Relaxed structures: La3GaO

Films of La3GaO with (110) faces were cut to different thicknesses. Each has the bulk's composition, and bare surfaces. Indices refer to the conventional cell of the ordered crystal (P4/mmm). The in-plane lattice was held at the bulk's, and all atoms relaxed.

La3GaO (P4/mmm), relaxed in r2SCAN:
{"group": "P4/mmm", "cell": {"a": 3.82, "c": 8.356}, "sites": [["Ga", "1b", 0, 0, 0.5], ["La", "1a", 0, 0, 0], ["La", "2h", 0.5, 0.5, 0.2898], ["O", "1c", 0.5, 0.5, 0]]}

La3GaO (P4/mmm), relaxed in PBEsol:
{"group": "P4/mmm", "cell": {"a": 3.766, "c": 8.164}, "sites": [["Ga", "1b", 0, 0, 0.5], ["La", "1a", 0, 0, 0], ["La", "2h", 0.5, 0.5, 0.2927], ["O", "1c", 0.5, 0.5, 0]]}

The (110) surface of La3GaO (P4/mmm), 5.3 Å film, relaxed in r2SCAN:
10
Lattice="8.3564 0 0 0 5.4029 0 0 0 15.6632" pbc="T T F"
O 0 0 6.407
La 2.404 0 6.399
La 5.952 0 6.399
Ga 4.178 2.701 6.471
La 0 2.701 6.696
La 0 0 8.968
Ga 4.178 0 9.192
O 0 2.701 9.256
La 2.404 2.701 9.264
La 5.952 2.701 9.264

The (110) surface of La3GaO (P4/mmm), 5.3 Å film, relaxed in PBEsol:
10
Lattice="8.1644 0 0 0 5.3265 0 0 0 15.6632" pbc="T T F"
O 0 0 6.437
La 2.369 0 6.414
La 5.796 0 6.414
Ga 4.082 2.663 6.503
La 0 2.663 6.698
La 0 0 8.965
Ga 4.082 0 9.161
O 0 2.663 9.226
La 2.369 2.663 9.25
La 5.796 2.663 9.25

The (110) surface of La3GaO (P4/mmm), 8.0 Å film, relaxed in r2SCAN:
15
Lattice="8.3564 0 0 0 5.4029 0 0 0 18.3265" pbc="T T F"
Ga 4.178 2.701 6.228
O 0 0 6.442
La 2.412 0 6.402
La 5.944 0 6.402
La 0 2.701 6.784
La 0 0 9.163
Ga 4.178 0 9.163
O 0 2.701 9.163
La 2.536 2.701 9.163
La 5.82 2.701 9.163
La 0 2.701 11.543
O 0 0 11.884
La 2.412 0 11.925
La 5.944 0 11.925
Ga 4.178 2.701 12.099

The (110) surface of La3GaO (P4/mmm), 8.0 Å film, relaxed in PBEsol:
15
Lattice="8.1644 0 0 0 5.3265 0 0 0 18.3265" pbc="T T F"
Ga 4.082 2.663 6.289
O 0 0 6.494
La 2.383 0 6.453
La 5.782 0 6.453
La 0 2.663 6.799
La 0 0 9.163
Ga 4.082 0 9.163
O 0 2.663 9.163
La 2.479 2.663 9.163
La 5.685 2.663 9.163
La 0 2.663 11.528
O 0 0 11.832
La 2.383 0 11.873
La 5.782 0 11.873
Ga 4.082 2.663 12.038

The (110) surface of La3GaO (P4/mmm), 10.7 Å film, relaxed in r2SCAN:
20
Lattice="8.3564 0 0 0 5.4029 0 0 0 20.9897" pbc="T T F"
Ga 4.178 2.701 6.229
O 0 0 6.436
La 2.401 0 6.374
La 5.956 0 6.374
La 0 2.701 6.785
La 0 0 9.143
Ga 4.178 0 9.058
O 0 2.701 9.211
La 2.482 2.701 9.154
La 5.874 2.701 9.154
O 0 0 11.778
La 2.482 0 11.835
La 5.874 0 11.835
La 0 2.701 11.846
Ga 4.178 2.701 11.932
La 0 0 14.205
O 0 2.701 14.553
La 2.401 2.701 14.616
La 5.956 2.701 14.616
Ga 4.178 0 14.761

The (110) surface of La3GaO (P4/mmm), 10.7 Å film, relaxed in PBEsol:
20
Lattice="8.1644 0 0 0 5.3265 0 0 0 20.9897" pbc="T T F"
Ga 4.082 2.663 6.293
La 2.372 0 6.431
La 5.792 0 6.431
O 0 0 6.509
La 0 2.663 6.807
Ga 4.082 0 9.078
La 0 0 9.169
O 0 2.663 9.222
La 2.439 2.663 9.176
La 5.725 2.663 9.176
O 0 0 11.768
La 2.439 0 11.814
La 5.725 0 11.814
La 0 2.663 11.821
Ga 4.082 2.663 11.911
La 0 0 14.182
O 0 2.663 14.481
La 2.372 2.663 14.559
La 5.792 2.663 14.559
Ga 4.082 0 14.697
